Relaxed structures: KYF4

Films of KYF4 with (11-20) faces were cut to different thicknesses. Each has the bulk's composition, and bare surfaces. Indices refer to the conventional cell of the ordered crystal (R-3m). The in-plane lattice was held at the bulk's, and all atoms relaxed.

The (11-20) surface of KYF4 (R-3m), 4.0 Å film, relaxed in PBE (Quantum ESPRESSO):
12
Lattice="7.4149 -0.0005 0 -2.1855 6.6219 0 0 0 15.0147" pbc="T T F"
F 6.845 1.35 6.208
F -1.616 5.272 6.208
K 3.707 0 6.438
F 4.342 2.582 6.834
F 0.887 4.039 6.834
Y -1.093 3.311 7.147
Y 0 0 7.868
F 1.98 0.728 8.181
F 3.249 5.893 8.181
K 2.615 3.311 8.576
F -0.523 1.961 8.807
F 5.752 4.661 8.807

The (11-20) surface of KYF4 (R-3m), 6.0 Å film, relaxed in PBE (Quantum ESPRESSO):
18
Lattice="7.4149 -0.0005 0 -2.1855 6.6219 0 0 0 17.0293" pbc="T T F"
F 4.78 2.278 5.621
F 0.449 4.343 5.621
K 3.707 0 6.347
Y -1.093 3.311 6.608
F 0.017 1.459 6.889
F 5.212 5.162 6.889
Y 0 0 8.515
F 2.132 0.488 8.515
F 5.192 2.676 8.515
K 2.615 3.311 8.515
F 0.037 3.945 8.515
F 3.098 6.133 8.515
F 0.017 1.459 10.14
F 5.212 5.162 10.14
Y -1.093 3.311 10.421
K 3.707 0 10.683
F 4.78 2.278 11.409
F 0.449 4.343 11.409

The (11-20) surface of KYF4 (R-3m), 8.1 Å film, relaxed in PBE (Quantum ESPRESSO):
24
Lattice="7.4149 -0.0005 0 -2.1855 6.6219 0 0 0 19.044" pbc="T T F"
K 3.707 0 6.343
F 4.374 2.659 6.295
F 0.855 3.962 6.295
F 6.721 1.16 6.528
F -1.492 5.462 6.528
Y -1.093 3.311 6.847
Y 0 0 8.305
F 2.074 0.665 8.303
F 3.155 5.956 8.303
K 2.615 3.311 8.384
F -0.131 2.464 8.683
F 5.361 4.157 8.683
F 6.454 0.846 10.361
F -1.224 5.775 10.361
K 3.707 0 10.66
F 4.248 2.645 10.741
Y -1.093 3.311 10.738
F 0.981 3.976 10.741
Y 0 0 12.197
F -0.399 2.151 12.516
F 5.629 4.471 12.516
F 1.948 0.651 12.749
K 2.615 3.311 12.7
F 3.282 5.97 12.749

The (11-20) surface of KYF4 (R-3m), 10.1 Å film, relaxed in PBE (Quantum ESPRESSO):
30
Lattice="7.4149 -0.0005 0 -2.1855 6.6219 0 0 0 21.0586" pbc="T T F"
F 4.369 2.712 6.18
F 0.86 3.909 6.18
K 3.707 0 6.373
F 6.631 1.108 6.583
F -1.401 5.513 6.583
Y -1.093 3.311 6.746
Y 0 0 8.416
F 2.074 0.65 8.402
K 2.615 3.311 8.376
F 3.156 5.971 8.402
F -0.15 2.448 8.599
F 5.379 4.174 8.599
K 3.707 0 10.529
F 6.597 0.955 10.529
F 4.265 2.584 10.529
Y -1.093 3.311 10.529
F 0.964 4.038 10.529
F -1.367 5.666 10.529
F -0.15 2.448 12.46
F 5.379 4.174 12.46
Y 0 0 12.643
F 2.074 0.65 12.657
K 2.615 3.311 12.682
F 3.156 5.971 12.657
Y -1.093 3.311 14.313
F 6.631 1.108 14.476
F -1.401 5.513 14.476
K 3.707 0 14.686
F 4.369 2.712 14.879
F 0.86 3.909 14.879
